Crystal record: Zr7NbPd2 (Amm2)

Zr7NbPd2 was modelled from Nb4Pd (Fmmm) by replacing 87.5% of the Nb by Zr in an ordered pattern.

We optimised the atoms and lattice with plane-wave PBEsol, keeping the symmetry. For comparison we relaxed it with the machine-learned potential PET-MAD-S 1.6 and r2SCAN.

Computing times, on virtual CPUs of a shared AMD EPYC server
Method | k-points | One run
PBEsol | 10×8×8 | 2.6 min on 1 CPU
r2SCAN | 10×8×8 | 97 s on 2 CPUs
PET-MAD-S 1.6 | n/a | under 1 s on 1 CPU
One run is the wall time to compute the 10-atom cell from scratch, at fixed geometry with those k-points, plus any analysis of its bands, orbitals and charges, which differs between methods.

The cell's proportions changed by 79% as it relaxed. The density of states is a broadened average over interpolated bands, and can be 20% or more from the value at the Fermi level itself.

The crystal is orthorhombic (Amm2). Its primitive cell in extended XYZ format, in Å:
10
Lattice="-4.7153 0 0 0 4.7033 0 0 2.3516 -8.9347" pbc="T T T"
Zr -2.358 4.703 -5.354
Zr 0 2.352 -5.356
Zr 0 4.703 -3.522
Zr -2.358 4.703 -1.671
Zr 0 2.352 -1.673
Zr 0 4.703 -7.316
Zr -2.358 2.352 -7.302
Nb -2.358 2.352 -3.5
Pd 0 4.703 -0.033
Pd -2.358 2.352 -0.012

At 0 K, PBEsol finds almost no stiffness against one strain.

Method | Formation energy (eV/atom) | Volume per atom (Å³) | Bulk modulus (GPa) | Density of states within 0.4 eV of E_F (states/eV per atom)
PBEsol | −0.253 | 19.81 | n/a | 1.14
PET-MAD-S 1.6 | −0.241 | 20.64 | 93 | n/a
r2SCAN | −0.240 | 20.62 | n/a | 1.09

It has no band gap in PBEsol, and the states at the Fermi level are mainly Zr d.